Relaxed structures: Hf2W2C3Si

The amount of P in Hf2W2C3Si was varied, by putting it in place of one C atom (next to 6 W) in cells of 48 and 16 atoms. In each cell the atoms and the lattice relaxed.

P substituting for C (next to 6 W) in Hf2W2C3Si (P63/mmc), 5.56% P, relaxed in r2SCAN:
{"group": "P-31m", "cell": {"a": 5.537, "c": 23.427}, "sites": [["C", "1a", 0, 0, 0], ["C", "2c", "1/3", "2/3", 0], ["C", "2d", "1/3", "2/3", 0.5], ["C", "6k", 0, 0.3214, 0.6093], ["C", "6k", 0, 0.3327, 0.8957], ["Hf", "2e", 0, 0, 0.1581], ["Hf", "2e", 0, 0, 0.338], ["Hf", "4h", "1/3", "2/3", 0.1583], ["Hf", "4h", "1/3", "2/3", 0.336], ["P", "1b", 0, 0, 0.5], ["Si", "6k", 0, 0.3329, 0.2474], ["W", "6k", 0, 0.3346, 0.0556], ["W", "6k", 0, 0.3659, 0.439]]}

P substituting for C (next to 6 W) in Hf2W2C3Si (P63/mmc), 5.56% P, relaxed in PBEsol:
{"group": "P-31m", "cell": {"a": 5.498, "c": 23.365}, "sites": [["C", "1a", 0, 0, 0], ["C", "2c", "1/3", "2/3", 0], ["C", "2d", "1/3", "2/3", 0.5], ["C", "6k", 0, 0.3209, 0.609], ["C", "6k", 0, 0.3328, 0.8959], ["Hf", "2e", 0, 0, 0.1579], ["Hf", "2e", 0, 0, 0.3378], ["Hf", "4h", "1/3", "2/3", 0.158], ["Hf", "4h", "1/3", "2/3", 0.3366], ["P", "1b", 0, 0, 0.5], ["Si", "6k", 0, 0.3337, 0.2474], ["W", "6k", 0, 0.3342, 0.0552], ["W", "6k", 0, 0.3647, 0.4393]]}

P substituting for C (next to 6 W) in Hf2W2C3Si (P63/mmc), 5.56% P, relaxed in HSE06:
{"group": "P-31m", "cell": {"a": 5.518, "c": 23.407}, "sites": [["C", "1a", 0, 0, 0], ["C", "2c", "1/3", "2/3", 0], ["C", "2d", "1/3", "2/3", 0.5], ["C", "6k", 0, 0.3211, 0.6087], ["C", "6k", 0, 0.3327, 0.8962], ["Hf", "2e", 0, 0, 0.1576], ["Hf", "2e", 0, 0, 0.3387], ["Hf", "4h", "1/3", "2/3", 0.1578], ["Hf", "4h", "1/3", "2/3", 0.3368], ["P", "1b", 0, 0, 0.5], ["Si", "6k", 0, 0.3332, 0.2475], ["W", "6k", 0, 0.3345, 0.0553], ["W", "6k", 0, 0.3662, 0.4394]]}

P substituting for C (next to 6 W) in Hf2W2C3Si (P63/mmc), 16.7% P, relaxed in r2SCAN:
16
Lattice="3.1791 0 0 -1.5895 2.7532 0 0 0 24.3563" pbc="T T T"
C 0 0 0
W 0 1.835 1.307
C 1.59 0.918 2.454
Hf 0 0 3.725
Si 0 1.835 5.834
Hf 0 0 7.931
C 1.59 0.918 9.235
W 0 1.835 10.306
P 0 0 12.178
W 1.59 0.918 14.051
C 0 1.835 15.121
Hf 0 0 16.425
Si 1.59 0.918 18.522
Hf 0 0 20.632
C 0 1.835 21.903
W 1.59 0.918 23.049

P substituting for C (next to 6 W) in Hf2W2C3Si (P63/mmc), 16.7% P, relaxed in PBEsol:
16
Lattice="3.1517 0 0 -1.5759 2.7295 0 0 0 24.3636" pbc="T T T"
C 0 0 0
W 0 1.82 1.298
C 1.576 0.91 2.447
Hf 0 0 3.713
Si 0 1.82 5.827
Hf 0 0 7.927
C 1.576 0.91 9.226
W 0 1.82 10.305
P 0 0 12.182
W 1.576 0.91 14.059
C 0 1.82 15.138
Hf 0 0 16.436
Si 1.576 0.91 18.536
Hf 0 0 20.651
C 0 1.82 21.916
W 1.576 0.91 23.066

P substituting for C (next to 6 W) in Hf2W2C3Si (P63/mmc), 16.7% P, relaxed in HSE06:
16
Lattice="3.1658 0 0 -1.5829 2.7417 0 0 0 24.3878" pbc="T T T"
C 0 0 0
W 0 1.828 1.298
C 1.583 0.914 2.442
Hf 0 0 3.711
Si 0 1.828 5.836
Hf 0 0 7.952
C 1.583 0.914 9.252
W 0 1.828 10.314
P 0 0 12.194
W 1.583 0.914 14.074
C 0 1.828 15.136
Hf 0 0 16.436
Si 1.583 0.914 18.552
Hf 0 0 20.677
C 0 1.828 21.946
W 1.583 0.914 23.09
